Computed properties of Nd2Ir3Pt (R-3m)

Nd2Ir3Pt was modelled from NdPt2 (Fd-3m) by replacing 75% of the Pt by Ir in an ordered pattern.

Method
VASP relaxed the cell in PBEsol, with PBE PAW potentials (Nd, Ir, Pt), a 500 eV cutoff, Gaussian smearing of 0.1 eV. That geometry also served for the hybrid HSE06 (our DFT code).

Computing times, on virtual CPUs of a shared AMD EPYC server
Method | k-points | One run
PBEsol (VASP) | 9×9×9 | not given
MS-B86bl (VASP) | 9×9×9 | not given
r2SCAN (our DFT code) | 9×9×9 | 2.2 min on 4 CPUs
HSE06 (our DFT code) | 7×7×7 | 14 min on 12 CPUs
One run is the wall time to compute the 6-atom cell from scratch, at fixed geometry with those k-points, plus any analysis of its bands, orbitals and charges, which differs between methods.

PBEsol: Without U the 4f levels lie too near the Fermi level. HSE06: An open 4f shell can settle in one of several states, which need not be the lowest. HSE06 tends to make a metal's bands too wide and its moments too large, so a GGA is often nearer to measurement. The density of states is a broadened average over interpolated bands, and can be 20% or more from the value at the Fermi level itself. Bulk Nd2Ir3Pt was computed with parallel spins. At its relaxed geometry under PBEsol, one antiparallel start ends about 70 meV per magnetic atom higher, and no other order was tried.

Structure
data_Nd2Ir3Pt
_symmetry_space_group_name_H-M 'R-3m'
_symmetry_Int_Tables_number 166
_cell_length_a 5.353
_cell_length_b 5.353
_cell_length_c 13.064
_cell_angle_alpha 90
_cell_angle_beta 90
_cell_angle_gamma 120
loop_
_atom_site_label
_atom_site_fract_x
_atom_site_fract_y
_atom_site_fract_z
Nd1 0 0 0.3761
Ir1 0 0.5 0.5
Pt1 0 0 0

Properties
Property | PBEsol | HSE06
Formation energy (eV/atom) | −0.792 | n/a
Spin moment per atom (μB) | 1.06 | 1.03
Volume per atom (Å³) | 18.01 | n/a
Density of states within 0.4 eV of E_F (states/eV per atom) | 2.39 | 0.51

It has no band gap in PBEsol, and the states at the Fermi level are mainly Nd f. It has none in HSE06 either. All-electron LDA in the program FLEUR disagrees on the density of states within 0.4 eV of E_F, giving 3.07 states/eV per atom.

Stability
At 0 K, the machine-learned potential MACE-MPA-0 finds no imaginary vibration in a supercell of 48 atoms. Its PBEsol energy of mixing from NdPt2 and NdIr2 in the Fd-3m structure is +9 meV/atom.